Crystal record: Sr2FePbO6 (I4/m)

The starting structure is a calculated one, made by putting other elements into a structure from the Materials Project or the Crystallography Open Database and relaxing it with the learned potential PET-OMat.

Method
We optimised the atoms and lattice with plane-wave PBEsol in our DFT code, keeping the symmetry. We then ran the hybrid HSE06 (our DFT code) and LDA+SOC (VASP) on the result.

Computing times, on virtual CPUs of a shared AMD EPYC server
Method | k-points | One run
PBEsol (our DFT code) | 8×8×8 | 71 s on 1 CPU
LDA+SOC (VASP) | 8×8×8 | not given
r2SCAN-L (VASP) | 8×8×8 | not given
r2SCAN (VASP) | 8×8×8 | not given
HSE06 (our DFT code) | 8×8×8 | 55 s on 16 CPUs
PBEsol+DMFT (w2dynamics) | 8×8×8 | not given
One run is the wall time to compute the 10-atom cell from scratch, at fixed geometry with those k-points, plus any analysis of its bands, orbitals and charges, which differs between methods. DMFT's k-points and times are for primitive cells, which can have fewer atoms, and one run covers its bands and all the iterations of its loop.

HSE06 tends to make a metal's bands too wide and its moments too large, so a GGA is often nearer to measurement. The density of states is a broadened average over interpolated bands, and can be 20% or more from the value at the Fermi level itself. Bulk Sr2FePbO6 was computed with parallel spins. At its relaxed geometry under PBEsol, the lower of two antiparallel starts ends about 45 meV per magnetic atom lower, so the moment, gap and stability given are not the ground state's.

Structure
The crystal is tetragonal (I4/m). Its primitive cell in POSCAR format:
Sr2FePbO6
1.0
-2.7977 2.7977 4.1023
2.7977 -2.7977 4.1023
2.7977 2.7977 -4.1023
O Fe Sr Pb
6 1 2 1
Direct
0.2677 0.2677 0
0.7323 0.7323 0
0.3282 0.213 0.5412
0.6718 0.787 0.4588
0.213 0.6718 0.8848
0.787 0.3282 0.1152
0.5 0.5 0
0.75 0.25 0.5
0.25 0.75 0.5
0 0 0

Stability
At 0 K, PBEsol finds it unstable in this magnetic order.

Properties
Property | PBEsol | HSE06 | LDA+SOC
Formation energy (eV/atom) | −1.883 | n/a | n/a
Spin moment per atom (μB) | 0.33 | 0.40 | 0.31
Volume per atom (Å³) | 12.84 | n/a | n/a
Density of states at E_F (states/eV per atom) | 0.25 | 0.05 | 0.44
Highest phonon at Γ (cm⁻¹) | 557 | n/a | n/a

It has no band gap in PBEsol. It has none in HSE06 either. The machine-learned potential CHGNet 0.3.0 disagrees on the volume per atom, giving 13.76 Å³. Dynamical mean-field theory (PBEsol+DMFT in w2dynamics; U = 7.2 eV and J = 0.82 eV on Fe d; a static U of 8 eV on O p) describes the paramagnet at 600 K. Such results depend on U and J, and some true Mott insulators stay metals. The paramagnet is a bad metal, in which d electrons of Fe scatter too strongly to form quasiparticles, so it has no mass enhancement. It has unscreened d moments of up to 3.5 μB.